Relaxed structures: LiCd

Films of LiCd with (111) faces were cut to different thicknesses. Each has the bulk's composition, and bare surfaces. The in-plane lattice was held at the bulk's, and all atoms relaxed.

The (111) surface of LiCd (Fd-3m), 3.8 Å film, relaxed in PBEsol (GPAW):
4
Lattice="4.6627 0 0 -2.3313 4.038 0 0 0 15.8631" pbc="T T F"
Cd 0 2.692 6.526
Li 2.331 1.346 7.607
Li 0 0 8.257
Cd 0 2.692 9.337

The (111) surface of LiCd (Fd-3m), 7.6 Å film, relaxed in PBEsol (GPAW):
8
Lattice="4.6627 0 0 -2.3313 4.038 0 0 0 19.6807" pbc="T T F"
Cd 0 2.692 6.688
Li 2.331 1.346 7.296
Li 0 0 8.391
Cd 0 2.692 9.559
Cd 2.331 1.346 10.122
Li 0 0 11.29
Li 0 2.692 12.385
Cd 2.331 1.346 12.992

The (111) surface of LiCd (Fd-3m), 11.5 Å film, relaxed in PBEsol (GPAW):
12
Lattice="4.6627 0 0 -2.3313 4.038 0 0 0 23.4982" pbc="T T F"
Cd 0 2.692 6.662
Li 2.331 1.346 7.564
Li 0 0 8.419
Cd 0 2.692 9.488
Cd 2.331 1.346 10.334
Li 0 0 11.207
Li 0 2.692 12.291
Cd 2.331 1.346 13.164
Cd 0 0 14.01
Li 0 2.692 15.079
Li 2.331 1.346 15.935
Cd 0 0 16.837

The (111) surface of LiCd (Fd-3m), 15.3 Å film, relaxed in PBEsol (GPAW):
16
Lattice="4.6627 0 0 -2.3313 4.038 0 0 0 27.3157" pbc="T T F"
Cd 0 2.692 6.621
Li 2.331 1.346 7.475
Li 0 0 8.446
Cd 0 2.692 9.461
Cd 2.331 1.346 10.283
Li 0 0 11.324
Li 0 2.692 12.276
Cd 2.331 1.346 13.137
Cd 0 0 14.178
Li 0 2.692 15.04
Li 2.331 1.346 15.991
Cd 0 0 17.033
Cd 0 2.692 17.855
Li 2.331 1.346 18.87
Li 0 0 19.84
Cd 0 2.692 20.695
